ZnSnSSe (P4/mmm)

This crystal was derived from PbSnSSe (P4/mmm; itself made from PbS by substitution) by replacing Pb by Zn.

PBE: plane-wave DFT (VASP), gave the structure
PET-MAD-S 1.6: machine-learned potential, relaxed for itself

Computing times, on virtual CPUs of a shared server
Method | k-points | One run
PBE (VASP) | 9×9×6 | 46 s on 1 CPU
PET-MAD-S 1.6 | n/a | under 1 s on 1 CPU
One run is the wall time to compute the 4-atom cell from scratch, at fixed geometry with those k-points, plus any analysis of its bands, orbitals and charges, which differs between methods.

A machine-learned potential finds that this structure, once disturbed, distorts and gains at least 117 meV per atom. The density of states is a broadened average over interpolated bands, and can be 20% or more from the value at the Fermi level itself. The formation energy's elemental references include the S8 molecule. The Fermi velocity is from interpolated bands, which at times puts it 10 to 20% too low.

data_ZnSnSSe
_symmetry_space_group_name_H-M 'P4/mmm'
_symmetry_Int_Tables_number 123
_cell_length_a 3.936
_cell_length_b 3.936
_cell_length_c 5.754
_cell_angle_alpha 90
_cell_angle_beta 90
_cell_angle_gamma 90
loop_
_atom_site_label
_atom_site_fract_x
_atom_site_fract_y
_atom_site_fract_z
S1 0.5 0.5 0
Se1 0 0 0.5
Sn1 0 0 0
Zn1 0.5 0.5 0.5

Property | PBE | PET-MAD-S 1.6
Formation energy (eV/atom) | −0.355 | −0.421
Volume per atom (Å³) | 22.29 | 21.73
Bulk modulus (GPa) | n/a | 64
Density of states at E_F (states/eV per atom) | 0.23 | n/a
Mean Fermi velocity (10⁵ m/s) | 8.0 | n/a

It has no band gap in PBE.

At 0 K, PET-MAD-S 1.6 finds it unstable, with imaginary vibration at the zone centre (down to 121i cm⁻¹).